Trigonal AgFeAsCl from first principles

This crystal was derived from AgNiPBr (R3m; itself made from AgCrSe2 by substitution) by replacing Br by Cl, then replacing P by As, then replacing Ni by Fe.

Method
We optimised the atoms and lattice with plane-wave PBEsol in VASP, keeping the symmetry. For comparison we relaxed it with the machine-learned potential MACE-MPA-0.

Computing times, on virtual CPUs of a shared server
Method | k-points | One run
PBEsol (VASP) | 13×13×13 | 3.6 min on 2 CPUs
MACE-MPA-0 | n/a | under 1 s on 1 CPU
One run is the wall time to compute the 4-atom cell from scratch, at fixed geometry with those k-points, plus any analysis of its bands, orbitals and charges, which differs between methods.

A machine-learned potential finds that this structure, once disturbed, distorts and gains at least 28 meV per atom. The density of states is a broadened average over interpolated bands, and can be 20% or more from the value at the Fermi level itself. The Fermi velocity is from interpolated bands, which at times puts it 10 to 20% too low. Bulk AgFeAsCl was computed with parallel spins. At its relaxed geometry under PBEsol, the lower of two antiparallel starts ends about 20 meV per magnetic atom lower, so the moment, gap and stability given are not the ground state's.

Structure
The crystal is trigonal (R3m). Its primitive cell in extended XYZ format, in Å:
4
Lattice="-3.1619 0 0 1.5809 -2.7383 0 1.5809 0.9128 7.7453" pbc="T T T"
As 0 -1.826 1.522
Fe 0 0 0.131
Cl 0 0 6.204
Ag 0 -1.826 4.013

Stability
At 0 K, MACE-MPA-0 finds almost no stiffness against one strain.

Properties
Property | Method and value
Formation energy (eV/atom) | PBEsol gives −0.073, MACE-MPA-0 gives −0.101
Spin moment per atom (μB) | PBEsol gives 0.26
Volume per atom (Å³) | PBEsol gives 16.76, MACE-MPA-0 gives 19.59
Density of states at E_F (states/eV per atom) | PBEsol gives 0.55
Mean Fermi velocity (10⁵ m/s) | PBEsol gives 2.0

It has no band gap in PBEsol, and the states at the Fermi level are mainly Fe d.